Y4BiSb3 (Pm-3m)

Y4BiSb3 was modelled from YBi (Fm-3m) by replacing 75% of the Bi by Sb in an ordered pattern.

PBE: plane-wave DFT, gave the structure
MACE-MPA-0: machine-learned potential, relaxed for itself
r2SCAN: meta-GGA DFT, relaxed for itself

Computing times, on virtual CPUs of a shared Intel Xeon (Granite Rapids) server
Method | k-points | One run
PBE | 6×6×6 | 39 s on 1 CPU
r2SCAN | 6×6×6 | 27 s on 1 CPU
MACE-MPA-0 | n/a | under 1 s on 1 CPU
One run is the wall time to compute the 8-atom cell from scratch, at fixed geometry with those k-points, plus any analysis of its bands, orbitals and charges, which differs between methods.

Formation energy (eV/atom): PBE gives −1.113, MACE-MPA-0 gives −1.100, r2SCAN gives −1.349
Volume per atom (Å³): PBE gives 30.30, MACE-MPA-0 gives 30.54, r2SCAN gives 30.31
Bulk modulus (GPa): PBE gives 59, MACE-MPA-0 gives 57, r2SCAN gives 62
Shear modulus (GPa): PBE gives 35, MACE-MPA-0 gives 34, r2SCAN gives 39
Debye temperature from elasticity (K): PBE gives 248, MACE-MPA-0 gives 246, r2SCAN gives 264

It has no band gap in PBE.

At 0 K, PBE finds no imaginary vibration at the zone centre. Its PBE energy of mixing from YBi and YSb in the Fm-3m structure is +4 meV/atom.

The crystal is cubic (Pm-3m). Its primitive cell in extended XYZ format, in Å:
8
Lattice="-6.2352 0 0 0 -6.2352 0 0 0 6.2352" pbc="T T T"
Y -3.118 -3.118 3.118
Y -3.118 0 0
Y 0 -3.118 0
Y 0 0 3.118
Sb 0 0 0
Sb 0 -3.118 3.118
Sb -3.118 0 3.118
Bi -3.118 -3.118 0